Relaxed structures: KIn2Ga2

One point defect at a time was put into KIn2Ga2: K-on-In antisite; Ga-on-In antisite. The perfect cell has 25 atoms. Its lattice was held, and the atoms relaxed.

KIn2Ga2 (I4/mmm), relaxed in r2SCAN (VASP):
{"group": "I4/mmm", "cell": {"a": 4.654, "c": 11.672}, "sites": [["Ga", "4e", 0, 0, 0.3916], ["In", "4d", 0, 0.5, 0.25], ["K", "2a", 0, 0, 0]]}

A neutral K-on-In antisite in KIn2Ga2 (I4/mmm), 25-atom cell, relaxed in r2SCAN (VASP):
{"group": "I-4", "cell": {"a": 10.407, "c": 11.672}, "sites": [["Ga", "4e", 0, 0, 0.3922], ["Ga", "8g", 0.1075, 0.7002, 0.1073], ["Ga", "8g", 0.1146, 0.7254, 0.8922], ["In", "2c", 0, 0.5, 0.25], ["In", "8g", 0.0873, 0.2027, 0.2514], ["In", "8g", 0.0991, 0.2006, 0.7482], ["K", "2a", 0, 0, 0], ["K", "2d", 0, 0.5, 0.75], ["K", "8g", 0.0971, 0.6984, 0.503]]}

A neutral K-on-In antisite in KIn2Ga2 (I4/mmm), 25-atom cell, relaxed in PBEsol (GPAW):
{"group": "I-4", "cell": {"a": 10.301, "c": 11.652}, "sites": [["Ga", "4e", 0, 0, 0.3919], ["Ga", "8g", 0.1075, 0.7002, 0.1074], ["Ga", "8g", 0.1142, 0.7249, 0.8913], ["In", "2c", 0, 0.5, 0.25], ["In", "8g", 0.0871, 0.2029, 0.2518], ["In", "8g", 0.0991, 0.2006, 0.7484], ["K", "2a", 0, 0, 0], ["K", "2d", 0, 0.5, 0.75], ["K", "8g", 0.0973, 0.6986, 0.5023]]}

A neutral Ga-on-In antisite in KIn2Ga2 (I4/mmm), 25-atom cell, relaxed in r2SCAN (VASP):
{"group": "I-4", "cell": {"a": 10.407, "c": 11.672}, "sites": [["Ga", "2d", 0, 0.5, 0.75], ["Ga", "4e", 0, 0, 0.3911], ["Ga", "8g", 0.0952, 0.6906, 0.8875], ["Ga", "8g", 0.0982, 0.6988, 0.1061], ["In", "2c", 0, 0.5, 0.25], ["In", "8g", 0.1005, 0.2008, 0.751], ["In", "8g", 0.1009, 0.2006, 0.2496], ["K", "2a", 0, 0, 0], ["K", "8g", 0.1013, 0.7012, 0.5011]]}

A neutral Ga-on-In antisite in KIn2Ga2 (I4/mmm), 25-atom cell, relaxed in PBEsol (GPAW):
{"group": "I-4", "cell": {"a": 10.301, "c": 11.652}, "sites": [["Ga", "2d", 0, 0.5, 0.75], ["Ga", "4e", 0, 0, 0.3907], ["Ga", "8g", 0.0955, 0.6912, 0.8877], ["Ga", "8g", 0.0984, 0.699, 0.1066], ["In", "2c", 0, 0.5, 0.25], ["In", "8g", 0.1004, 0.2008, 0.7509], ["In", "8g", 0.101, 0.2005, 0.2494], ["K", "2a", 0, 0, 0], ["K", "8g", 0.1012, 0.7012, 0.5007]]}
